Relaxed structures: Pt2Si

A uniaxial stress strained Pt2Si along [100]. Positive strain is tensile. The atoms and the rest of the lattice relaxed, so that the only stress is the imposed one.

Pt2Si (I4/mmm), relaxed in vdW-DF-C09 (SIESTA):
{"group": "I4/mmm", "cell": {"a": 3.946, "c": 6.007}, "sites": [["Pt", "4d", 0, 0.5, 0.25], ["Si", "2a", 0, 0, 0]]}

Pt2Si (I4/mmm), +0.75% uniaxial strain along [100], relaxed in PBEsol (our DFT code):
{"group": "Immm", "cell": {"a": 3.914, "b": 3.958, "c": 5.934}, "sites": [["Pt", "4j", 0, 0.5, 0.2494], ["Si", "2a", 0, 0, 0]]}

Pt2Si (I4/mmm), +0.75% uniaxial strain along [100], relaxed in PBE (GPAW):
{"group": "Immm", "cell": {"a": 3.957, "b": 4.003, "c": 6.022}, "sites": [["Pt", "4j", 0, 0.5, 0.2493], ["Si", "2a", 0, 0, 0]]}

Pt2Si (I4/mmm), +0.75% uniaxial strain along [100], relaxed in vdW-DF-C09 (SIESTA):
{"group": "Immm", "cell": {"a": 3.928, "b": 3.975, "c": 5.998}, "sites": [["Pt", "4j", 0, 0.5, 0.2492], ["Si", "2a", 0, 0, 0]]}

Pt2Si (I4/mmm), +1.5% uniaxial strain along [100], relaxed in PBEsol (our DFT code):
{"group": "Immm", "cell": {"a": 3.9, "b": 3.987, "c": 5.92}, "sites": [["Pt", "4j", 0, 0.5, 0.2488], ["Si", "2a", 0, 0, 0]]}

Pt2Si (I4/mmm), +1.5% uniaxial strain along [100], relaxed in PBE (GPAW):
{"group": "Immm", "cell": {"a": 3.941, "b": 4.032, "c": 6.011}, "sites": [["Pt", "4j", 0, 0.5, 0.2487], ["Si", "2a", 0, 0, 0]]}

Pt2Si (I4/mmm), +1.5% uniaxial strain along [100], relaxed in vdW-DF-C09 (SIESTA):
{"group": "Immm", "cell": {"a": 3.91, "b": 4.005, "c": 5.989}, "sites": [["Pt", "4j", 0, 0.5, 0.2485], ["Si", "2a", 0, 0, 0]]}

Pt2Si (I4/mmm), +2.25% uniaxial strain along [100], relaxed in PBEsol (our DFT code):
{"group": "Immm", "cell": {"a": 3.884, "b": 4.017, "c": 5.909}, "sites": [["Pt", "4j", 0, 0.5, 0.2481], ["Si", "2a", 0, 0, 0]]}

Pt2Si (I4/mmm), +2.25% uniaxial strain along [100], relaxed in PBE (GPAW):
{"group": "Immm", "cell": {"a": 3.925, "b": 4.062, "c": 6.001}, "sites": [["Pt", "4j", 0, 0.5, 0.2481], ["Si", "2a", 0, 0, 0]]}

Pt2Si (I4/mmm), +2.25% uniaxial strain along [100], relaxed in r2SCAN (our DFT code):
{"group": "Immm", "cell": {"a": 3.895, "b": 4.032, "c": 5.931}, "sites": [["Pt", "4j", 0, 0.5, 0.2482], ["Si", "2a", 0, 0, 0]]}

Pt2Si (I4/mmm), +2.25% uniaxial strain along [100], relaxed in vdW-DF-C09 (SIESTA):
{"group": "Immm", "cell": {"a": 3.89, "b": 4.035, "c": 5.982}, "sites": [["Pt", "4j", 0, 0.5, 0.2476], ["Si", "2a", 0, 0, 0]]}

Pt2Si (I4/mmm), +2.25% uniaxial strain along [100], other dimensions held, relaxed in PBEsol (our DFT code):
{"group": "Immm", "cell": {"a": 3.929, "b": 4.017, "c": 5.947}, "sites": [["Pt", "4j", 0, 0.5, 0.2489], ["Si", "2a", 0, 0, 0]]}

Pt2Si (I4/mmm), +2.25% uniaxial strain along [100], other dimensions held, relaxed in PBE (GPAW):
{"group": "Immm", "cell": {"a": 3.973, "b": 4.062, "c": 6.033}, "sites": [["Pt", "4j", 0, 0.5, 0.2489], ["Si", "2a", 0, 0, 0]]}

Pt2Si (I4/mmm), +2.25% uniaxial strain along [100], other dimensions held, relaxed in vdW-DF-C09 (SIESTA):
{"group": "Immm", "cell": {"a": 3.946, "b": 4.035, "c": 6.006}, "sites": [["Pt", "4j", 0, 0.5, 0.2486], ["Si", "2a", 0, 0, 0]]}
